Relaxed structures: HfTiO2

In HfTiO2, every Ti atom was replaced by Cr, Zr or Sn. Each began in the structure of HfTiO2, and the atoms and the lattice relaxed within its symmetry.

HfSnO2 (P321), held on the lattice of HfTiO2, relaxed in PBEsol (VASP):
{"group": "P321", "cell": {"a": 5.088, "c": 5.984}, "sites": [["Hf", "1b", 0, 0, 0.5], ["Hf", "2d", "1/3", "2/3", 0.2504], ["O", "3e", 0, 0.4546, 0], ["O", "3f", 0, 0.4086, 0.5], ["Sn", "1a", 0, 0, 0], ["Sn", "2d", "1/3", "2/3", 0.7512]]}
